Cubic Ag3Fe from first principles

Ag3Fe was derived from Ni3Sn (Fm-3m) by replacing Sn by Al, then replacing Al by Fe, then replacing Ni by Ag.

PBE: plane-wave DFT (GPAW), gave the structure
MACE-MPA-0: machine-learned potential, relaxed for itself
r2SCAN: meta-GGA DFT (VASP), relaxed for itself
AM05: plane-wave DFT (VASP), relaxed for itself

Computing times, on virtual CPUs of a shared server
Method | k-points | One run
PBE (GPAW) | 12×12×12 | 2.1 min on 8 CPUs
AM05 (VASP) | 12×12×12 | not given
r2SCAN (VASP) | 12×12×12 | not given
MACE-MPA-0 | n/a | under 1 s on 1 CPU
One run is the wall time to compute the 4-atom cell from scratch, at fixed geometry with those k-points, plus any analysis of its bands, orbitals and charges, which differs between methods.

A machine-learned potential finds that this structure, once disturbed, distorts and gains at least 31 meV per atom. The density of states is a broadened average over interpolated bands, and can be 20% or more from the value at the Fermi level itself. The Fermi velocity is from interpolated bands, which at times puts it 10 to 20% too low. The spins were started parallel, and another order may lie lower.

data_Ag3Fe
_symmetry_space_group_name_H-M 'Fm-3m'
_symmetry_Int_Tables_number 225
_cell_length_a 6.439
_cell_length_b 6.439
_cell_length_c 6.439
_cell_angle_alpha 90
_cell_angle_beta 90
_cell_angle_gamma 90
loop_
_atom_site_label
_atom_site_fract_x
_atom_site_fract_y
_atom_site_fract_z
Ag1 0 0 0.5
Ag2 0.25 0.25 0.25
Fe1 0 0 0

Formation energy (eV/atom): PBE gives 0.332, MACE-MPA-0 gives 0.354, AM05 gives 0.353
Spin moment per atom (μB): PBE gives 0.76, r2SCAN gives 0.78, AM05 gives 0.75
Volume per atom (Å³): PBE gives 16.68, MACE-MPA-0 gives 16.85, r2SCAN gives 16.31, AM05 gives 15.62
Density of states at E_F (states/eV per atom): PBE gives 0.79, r2SCAN gives 0.71, AM05 gives 0.75
Mean Fermi velocity (10⁵ m/s): PBE gives 4.0, r2SCAN gives 4.5, AM05 gives 3.8

It has no band gap in PBE, and the states at the Fermi level are mainly Fe d.

At 0 K, MACE-MPA-0 finds almost no stiffness against one strain. In PBE it is unstable against its elements.